Relaxed structures: Cs6OBr4

In Cs6OBr4, every Cs atom was replaced by K or Rb. Each began in the structure of Cs6OBr4, and the atoms and the lattice relaxed within its symmetry.

K6OBr4 (R-3c), relaxed in PBE (VASP):
{"group": "R-3c", "cell": {"a": 12.784, "c": 15.991}, "sites": [["Br", "6a", 0, 0, 0.25], ["Br", "18e", 0, 0.3671, 0.25], ["K", "36f", 0.0249, 0.177, 0.4047], ["O", "6b", 0, 0, 0]]}

Rb6OBr4 (R-3c), relaxed in PBE (VASP):
{"group": "R-3c", "cell": {"a": 13.364, "c": 16.759}, "sites": [["Br", "6a", 0, 0, 0.25], ["Br", "18e", 0, 0.3725, 0.25], ["O", "6b", 0, 0, 0], ["Rb", "36f", 0.0269, 0.1795, 0.4042]]}

Rb6OBr4 (R-3c), held on the lattice of Cs6OBr4, relaxed in PBE (VASP):
{"group": "R-3c", "cell": {"a": 14.036, "c": 17.654}, "sites": [["Br", "6a", 0, 0, 0.25], ["Br", "18e", 0, 0.3941, 0.25], ["O", "6b", 0, 0, 0], ["Rb", "36f", 0.0318, 0.1743, 0.4077]]}
